Relaxed structures from a DFT study of S on O's site in BeO (P63mc)

They can include metastable forms and reference structures, such as a clean host or a free molecule. Learned potentials proposed many of the starting structures, and made any amorphous part.

A periodic cell (Be52O51S, charge +1, net moment 1 μB), relaxed in DD-RSH-CAM:
104
Lattice="6.7271 6.991 0 -2.6908 9.3213 0 4.0363 2.3303 8.741" pbc="T T T"
Be 2.696 10.876 0.003
Be 1.344 13.197 0.001
Be 4.03 13.208 0.003
O 4.025 3.859 1.656
O 1.378 3.955 1.657
O 0.01 6.205 1.653
O 2.694 6.224 1.657
O 5.317 6.15 1.657
O -1.298 8.478 1.655
O 1.333 8.538 1.653
O 3.954 8.535 1.654
S 6.729 8.542 1.69
O 0.083 10.852 1.658
O 2.716 10.878 1.656
O 5.358 10.96 1.654
O 4.019 13.224 1.656
Be 2.699 3.097 2.197
Be 4.001 5.382 2.191
Be 1.371 5.479 2.188
Be 0.023 7.721 2.191
Be 2.639 7.77 2.189
Be 1.408 10.092 2.187
Be 4.04 10.107 2.194
Be 2.69 12.427 2.19
Be 5.354 12.485 2.189
Be 4.025 14.754 2.194
Be 5.099 7.608 2.265
Be -1.066 9.929 2.265
Be 6.726 10.421 2.263
O 1.347 5.444 3.84
O 0.004 7.759 3.845
O 2.683 7.768 3.842
O 1.359 10.091 3.839
O 4.044 10.097 3.84
O 5.379 12.44 3.84
O 4.034 14.763 3.84
O 2.691 3.099 3.855
O 4.027 5.421 3.854
O 5.341 7.745 3.864
O 8.109 7.741 3.864
O 6.727 10.141 3.862
O 2.688 12.428 3.852
Be 1.356 3.902 4.387
Be 4.036 3.876 4.368
Be 2.681 6.221 4.371
Be 5.381 6.194 4.386
Be 1.343 8.54 4.381
Be 6.726 8.543 4.383
Be 4.013 8.552 4.396
Be 0.024 10.866 4.386
Be 2.697 10.865 4.365
Be 5.364 10.893 4.395
Be 4.041 13.21 4.365
Be 6.729 13.205 4.382
Be 5.386 15.508 4.398
O 2.684 6.226 6.014
O 5.389 6.214 6.018
O 1.341 8.546 6.028
O 4.031 8.546 6.03
O 6.727 8.545 6.013
O 9.418 8.533 6.019
O 2.694 10.862 6.01
O 5.375 10.878 6.029
O 8.067 10.88 6.019
O 4.048 13.205 6.011
O 6.731 13.204 6.029
O 5.379 15.523 6.034
O 4.036 3.881 6.081
Be 2.637 3.074 6.502
Be 4.033 5.501 6.499
Be 2.749 12.392 6.495
Be 2.683 7.779 6.561
Be 5.381 7.774 6.552
Be 8.067 7.753 6.554
Be 1.347 10.09 6.559
Be 4.039 10.092 6.559
Be 6.717 10.1 6.552
Be 5.394 12.429 6.56
Be 8.07 12.435 6.56
Be 4.04 14.752 6.562
Be 6.729 14.755 6.567
Be 4.039 3.882 8.138
O 6.722 5.429 8.215
O 4.036 5.458 8.156
O 2.687 7.775 8.207
O 5.384 7.77 8.198
O 8.065 7.76 8.202
O 4.039 10.094 8.202
O 6.724 10.094 8.198
O 9.399 10.085 8.159
O 2.713 12.414 8.155
O 5.39 12.425 8.207
O 8.08 12.427 8.213
O 6.727 14.757 8.216
O 8.07 17.094 8.214
Be 5.395 6.231 8.736
Be 4.039 8.544 8.737
Be 6.725 8.545 8.738
Be 9.404 8.521 8.736
Be 2.7 10.851 8.736
Be 5.381 10.871 8.737
Be 8.049 10.877 8.735
Be 4.061 13.202 8.738
Be 9.406 13.226 8.736

A periodic cell (Be52O51S), relaxed in DD-RSH-CAM:
104
Lattice="6.7271 6.991 0 -2.6908 9.3213 0 4.0363 2.3303 8.741" pbc="T T T"
Be 2.701 10.875 0.002
Be 1.339 13.198 0.001
Be 4.033 13.215 0.002
O 2.689 6.225 1.649
S 6.728 8.545 1.634
O 4.025 3.862 1.653
O 1.373 3.958 1.656
O 0.01 6.212 1.651
O 5.319 6.155 1.656
O -1.294 8.485 1.657
O 1.338 8.539 1.651
O 3.959 8.533 1.656
O 0.083 10.849 1.657
O 2.717 10.877 1.652
O 5.363 10.96 1.657
O 4.024 13.227 1.652
Be 2.687 3.093 2.187
Be 4.006 5.394 2.183
Be 1.366 5.473 2.185
Be 0.02 7.733 2.189
Be 2.651 7.771 2.186
Be 1.4 10.093 2.185
Be 4.051 10.103 2.188
Be 2.692 12.429 2.181
Be 5.36 12.478 2.186
Be 4.028 14.769 2.187
Be 5.159 7.642 2.279
Be -1.124 9.968 2.282
Be 6.728 10.355 2.28
O 2.687 3.099 3.841
O 1.348 5.449 3.838
O 4.024 5.424 3.839
O 0.007 7.76 3.847
O 2.681 7.769 3.842
O 1.364 10.092 3.837
O 4.047 10.098 3.841
O 2.692 12.428 3.834
O 5.379 12.447 3.841
O 4.035 14.766 3.839
O 5.326 7.738 3.894
O 8.127 7.732 3.896
O 6.726 10.163 3.895
Be 1.354 3.904 4.39
Be 4.033 3.877 4.363
Be 2.684 6.221 4.368
Be 5.375 6.198 4.389
Be 1.345 8.543 4.379
Be 4.017 8.549 4.399
Be 6.727 8.546 4.352
Be 0.023 10.868 4.39
Be 2.7 10.87 4.363
Be 5.371 10.896 4.398
Be 4.038 13.215 4.364
Be 6.73 13.207 4.379
Be 5.389 15.515 4.401
O 4.038 3.882 6.013
O 2.683 6.228 6.007
O 5.391 6.214 6.017
O 1.341 8.547 6.028
O 4.029 8.549 6.034
O 6.729 8.547 6.012
O 9.424 8.535 6.018
O 2.695 10.864 6.003
O 5.373 10.883 6.034
O 8.07 10.886 6.018
O 4.049 13.209 6.004
O 6.731 13.205 6.028
O 5.382 15.523 6.039
Be 2.667 3.092 6.512
Be 4.035 5.469 6.508
Be 5.385 7.773 6.549
Be 6.723 10.099 6.549
Be 2.721 12.412 6.503
Be 2.686 7.775 6.561
Be 8.069 7.762 6.551
Be 1.349 10.099 6.557
Be 4.036 10.099 6.561
Be 5.388 12.431 6.56
Be 8.077 12.433 6.558
Be 4.036 14.752 6.56
Be 6.729 14.756 6.566
O 4.036 5.482 8.118
O 9.38 10.076 8.12
O 2.731 12.405 8.116
O 6.721 5.428 8.212
O 2.687 7.781 8.206
O 5.383 7.773 8.197
O 8.063 7.758 8.201
O 4.04 10.096 8.204
O 6.723 10.096 8.198
O 5.396 12.427 8.206
O 8.083 12.428 8.211
O 6.728 14.759 8.213
O 8.071 17.098 8.21
Be 4.038 3.884 8.434
Be 5.378 6.224 8.73
Be 4.039 8.548 8.735
Be 6.724 8.546 8.732
Be 9.402 8.542 8.731
Be 2.7 10.874 8.732
Be 5.384 10.872 8.735
Be 8.067 10.868 8.73
Be 4.045 13.193 8.733
Be 9.423 13.22 8.733

A periodic cell (Be52O51S, charge -1, net moment 1 μB), relaxed in DD-RSH-CAM:
104
Lattice="6.7271 6.991 0 -2.6908 9.3213 0 4.0363 2.3303 8.741" pbc="T T T"
Be 1.357 8.54 0.022
Be 0.002 10.865 0.004
Be 2.691 10.888 0.004
Be 1.329 13.218 0.028
Be 4.029 13.218 0
O 5.397 6.093 1.571
O -0.011 6.21 1.644
O 2.599 6.183 1.568
O 3.942 8.644 1.57
O 2.697 10.906 1.647
O 5.358 10.968 1.647
O 4.027 13.216 1.646
O 1.347 3.933 1.65
O 4.011 3.884 1.66
O -1.282 8.481 1.651
O 1.35 8.535 1.659
S 6.66 8.504 1.677
O 0.067 10.854 1.657
Be 2.691 3.111 2.181
Be 1.337 5.457 2.162
Be 3.999 5.588 2.228
Be 0.044 7.74 2.181
Be 2.809 7.683 2.228
Be 1.398 10.079 2.177
Be 4.038 10.125 2.163
Be 2.665 12.457 2.175
Be 5.354 12.478 2.18
Be 4.038 14.763 2.164
Be 4.986 7.549 2.32
Be -1.146 9.974 2.271
Be 6.711 10.325 2.269
O 2.677 3.098 3.841
O 1.344 5.456 3.83
O -0.004 7.763 3.846
O 1.357 10.101 3.837
O 4.043 10.102 3.833
O 2.69 12.429 3.836
O 5.373 12.45 3.838
O 4.028 14.77 3.832
O 4.019 5.396 3.901
O 8.126 7.736 3.896
O 2.646 7.793 3.902
O 6.723 10.169 3.894
O 5.359 7.764 3.964
Be 1.35 3.912 4.38
Be 4.028 3.868 4.369
Be 2.691 6.233 4.372
Be 5.363 6.211 4.393
Be 4.016 8.543 4.401
Be 1.328 8.552 4.384
Be 6.728 8.552 4.358
Be 0.018 10.87 4.382
Be 2.699 10.871 4.353
Be 5.365 10.897 4.389
Be 4.029 13.221 4.358
Be 6.726 13.213 4.371
Be 5.378 15.518 4.392
O 4.034 3.873 6.023
O 2.678 6.23 6.015
O 5.387 6.206 6.029
O 9.421 8.537 6.012
O 1.323 8.553 6.036
O 4.019 8.56 6.044
O 6.732 8.556 6.023
O 2.694 10.867 5.999
O 5.367 10.889 6.028
O 8.067 10.897 6.009
O 4.041 13.212 6.006
O 6.721 13.213 6.022
O 5.37 15.524 6.035
Be 2.663 3.095 6.51
Be 4.028 5.46 6.513
Be 5.375 7.771 6.537
Be 8.065 7.765 6.549
Be 6.721 10.107 6.545
Be 2.712 12.414 6.511
Be 2.677 7.78 6.557
Be 1.348 10.101 6.551
Be 4.033 10.103 6.564
Be 5.381 12.435 6.561
Be 8.07 12.446 6.551
Be 4.028 14.755 6.568
Be 6.716 14.765 6.569
O 4.023 5.471 8.129
O 9.371 10.078 8.107
O 2.725 12.408 8.126
O 6.713 5.429 8.217
O 2.679 7.783 8.2
O 5.361 7.763 8.174
O 8.056 7.758 8.181
O 4.043 10.099 8.204
O 6.714 10.101 8.177
O 5.39 12.432 8.206
O 8.071 12.455 8.183
O 6.718 14.77 8.213
O 8.087 17.094 8.184
Be 4.021 3.876 8.473
Be 5.364 6.217 8.73
Be 4.032 8.548 8.73
Be 6.701 8.539 8.706
Be 9.412 8.533 8.713
Be 2.704 10.875 8.736
Be 8.056 10.892 8.712
Be 9.414 13.222 8.729

A periodic cell (Be52O51S, charge -2), relaxed in DD-RSH-CAM:
104
Lattice="6.7271 6.991 0 -2.6908 9.3213 0 4.0363 2.3303 8.741" pbc="T T T"
Be 1.348 8.545 0.041
Be -0.004 10.865 0.004
Be 2.685 10.89 0.003
Be 1.326 13.205 0.048
O 5.446 6.024 1.533
O 3.922 8.717 1.538
O 1.338 3.926 1.645
O -0.016 6.21 1.638
O 2.572 6.173 1.55
O -1.302 8.47 1.645
O 1.264 8.586 1.622
O 2.688 10.906 1.64
O 5.364 10.966 1.642
O 1.316 13.096 1.62
O 4.038 13.185 1.639
S 6.639 8.488 1.675
O 0.035 10.849 1.651
Be 2.702 3.105 2.167
Be 1.343 5.457 2.151
Be 0.046 7.754 2.162
Be 1.378 10.07 2.156
Be 4.02 10.139 2.151
Be 2.643 12.45 2.157
Be 5.36 12.47 2.173
Be 4.038 14.732 2.15
Be 4.031 5.888 2.328
Be 3.058 7.569 2.323
Be -1.16 9.965 2.265
Be 6.712 10.314 2.265
Be 4.981 7.561 2.373
O 2.674 3.095 3.843
O 1.347 5.46 3.83
O -0.011 7.765 3.844
O 1.353 10.108 3.835
O 4.044 10.108 3.832
O 2.691 12.423 3.834
O 5.374 12.45 3.837
O 4.027 14.764 3.832
O 4.024 5.377 3.942
O 8.13 7.735 3.899
O 2.631 7.813 3.944
O 6.731 10.177 3.896
O 5.41 7.798 4.029
Be 2.698 10.869 4.344
Be 1.357 3.92 4.375
Be 4.028 3.862 4.358
Be 2.701 6.242 4.372
Be 5.36 6.222 4.391
Be 4.024 8.541 4.401
Be 1.321 8.56 4.373
Be 6.749 8.564 4.384
Be 0.02 10.871 4.376
Be 5.366 10.897 4.384
Be 4.023 13.219 4.351
Be 6.729 13.218 4.361
Be 5.374 15.515 4.385
O 4.032 3.862 6.026
O 2.678 6.232 6.022
O 5.386 6.206 6.038
O 9.421 8.536 6.011
O 1.315 8.556 6.035
O 6.748 8.567 6.04
O 2.695 10.866 5.995
O 5.369 10.889 6.024
O 8.069 10.9 6.008
O 4.036 13.208 6.003
O 6.719 13.213 6.013
O 5.366 15.523 6.03
O 4.02 8.564 6.052
Be 2.662 3.092 6.518
Be 4.027 5.453 6.512
Be 5.379 7.774 6.537
Be 1.348 10.099 6.545
Be 2.706 12.41 6.513
Be 8.07 12.45 6.545
Be 2.674 7.784 6.551
Be 8.067 7.763 6.561
Be 4.033 10.103 6.564
Be 6.723 10.112 6.558
Be 5.379 12.436 6.557
Be 4.024 14.753 6.567
Be 6.713 14.766 6.565
O 4.018 5.464 8.13
O 9.363 10.071 8.11
O 2.716 12.402 8.128
O 6.701 5.423 8.204
O 8.052 7.749 8.177
O 2.68 7.779 8.195
O 5.356 7.759 8.169
O 4.035 10.095 8.194
O 6.707 10.106 8.175
O 5.385 12.441 8.192
O 8.068 12.465 8.167
O 6.722 14.766 8.197
O 8.093 17.084 8.166
Be 4.008 3.866 8.479
Be 5.363 6.214 8.729
Be 4.032 8.547 8.728
Be 6.701 8.538 8.719
Be 9.411 8.506 8.721
Be 2.698 10.865 8.735
Be 8.039 10.904 8.721
Be 9.41 13.221 8.725
Be 8.062 15.542 8.737
